Relaxed structures: FeCo2PtN

Biaxial strain was applied to FeCo2PtN in the (001) plane. Positive strain is tensile. The atoms and the rest of the lattice relaxed, so that the only stress is the imposed one.

FeCo2PtN (P4/mmm), spin-polarized, relaxed in LDA (GPAW):
{"group": "P4/mmm", "cell": {"a": 3.717, "c": 3.767}, "sites": [["Co", "2e", 0, 0.5, 0.5], ["Fe", "1a", 0, 0, 0], ["N", "1b", 0, 0, 0.5], ["Pt", "1c", 0.5, 0.5, 0]]}

FeCo2PtN (P4/mmm), -2% biaxial strain in the (001) plane, spin-polarized, relaxed in PBEsol (VASP) (doubtful):
{"group": "P4/mmm", "cell": {"a": 3.664, "c": 3.878}, "sites": [["Co", "2e", 0, 0.5, 0.5], ["Fe", "1a", 0, 0, 0], ["N", "1b", 0, 0, 0.5], ["Pt", "1c", 0.5, 0.5, 0]]}

FeCo2PtN (P4/mmm), -2% biaxial strain in the (001) plane, spin-polarized, relaxed in LDA (GPAW):
{"group": "P4/mmm", "cell": {"a": 3.642, "c": 3.826}, "sites": [["Co", "2e", 0, 0.5, 0.5], ["Fe", "1a", 0, 0, 0], ["N", "1b", 0, 0, 0.5], ["Pt", "1c", 0.5, 0.5, 0]]}

FeCo2PtN (P4/mmm), -1% biaxial strain in the (001) plane, spin-polarized, relaxed in PBEsol (VASP) (doubtful):
{"group": "P4/mmm", "cell": {"a": 3.701, "c": 3.848}, "sites": [["Co", "2e", 0, 0.5, 0.5], ["Fe", "1a", 0, 0, 0], ["N", "1b", 0, 0, 0.5], ["Pt", "1c", 0.5, 0.5, 0]]}

FeCo2PtN (P4/mmm), -1% biaxial strain in the (001) plane, spin-polarized, relaxed in LDA (GPAW):
{"group": "P4/mmm", "cell": {"a": 3.679, "c": 3.796}, "sites": [["Co", "2e", 0, 0.5, 0.5], ["Fe", "1a", 0, 0, 0], ["N", "1b", 0, 0, 0.5], ["Pt", "1c", 0.5, 0.5, 0]]}

FeCo2PtN (P4/mmm), +1% biaxial strain in the (001) plane, spin-polarized, relaxed in PBEsol (VASP) (doubtful):
{"group": "P4/mmm", "cell": {"a": 3.776, "c": 3.792}, "sites": [["Co", "2e", 0, 0.5, 0.5], ["Fe", "1a", 0, 0, 0], ["N", "1b", 0, 0, 0.5], ["Pt", "1c", 0.5, 0.5, 0]]}

FeCo2PtN (P4/mmm), +1% biaxial strain in the (001) plane, spin-polarized, relaxed in LDA (GPAW):
{"group": "P4/mmm", "cell": {"a": 3.754, "c": 3.739}, "sites": [["Co", "2e", 0, 0.5, 0.5], ["Fe", "1a", 0, 0, 0], ["N", "1b", 0, 0, 0.5], ["Pt", "1c", 0.5, 0.5, 0]]}

FeCo2PtN (P4/mmm), +2% biaxial strain in the (001) plane, spin-polarized, relaxed in PBEsol (VASP) (doubtful):
{"group": "P4/mmm", "cell": {"a": 3.813, "c": 3.766}, "sites": [["Co", "2e", 0, 0.5, 0.5], ["Fe", "1a", 0, 0, 0], ["N", "1b", 0, 0, 0.5], ["Pt", "1c", 0.5, 0.5, 0]]}

FeCo2PtN (P4/mmm), +2% biaxial strain in the (001) plane, spin-polarized, relaxed in LDA (GPAW):
{"group": "P4/mmm", "cell": {"a": 3.791, "c": 3.712}, "sites": [["Co", "2e", 0, 0.5, 0.5], ["Fe", "1a", 0, 0, 0], ["N", "1b", 0, 0, 0.5], ["Pt", "1c", 0.5, 0.5, 0]]}

FeCo2PtN (P4/mmm), +2% biaxial strain in the (001) plane, other dimensions held, spin-polarized, relaxed in PBEsol (VASP) (doubtful):
{"group": "P4/mmm", "cell": {"a": 3.813, "c": 3.82}, "sites": [["Co", "2e", 0, 0.5, 0.5], ["Fe", "1a", 0, 0, 0], ["N", "1b", 0, 0, 0.5], ["Pt", "1c", 0.5, 0.5, 0]]}

FeCo2PtN (P4/mmm), +2% biaxial strain in the (001) plane, other dimensions held, spin-polarized, relaxed in LDA (GPAW):
{"group": "P4/mmm", "cell": {"a": 3.791, "c": 3.767}, "sites": [["Co", "2e", 0, 0.5, 0.5], ["Fe", "1a", 0, 0, 0], ["N", "1b", 0, 0, 0.5], ["Pt", "1c", 0.5, 0.5, 0]]}
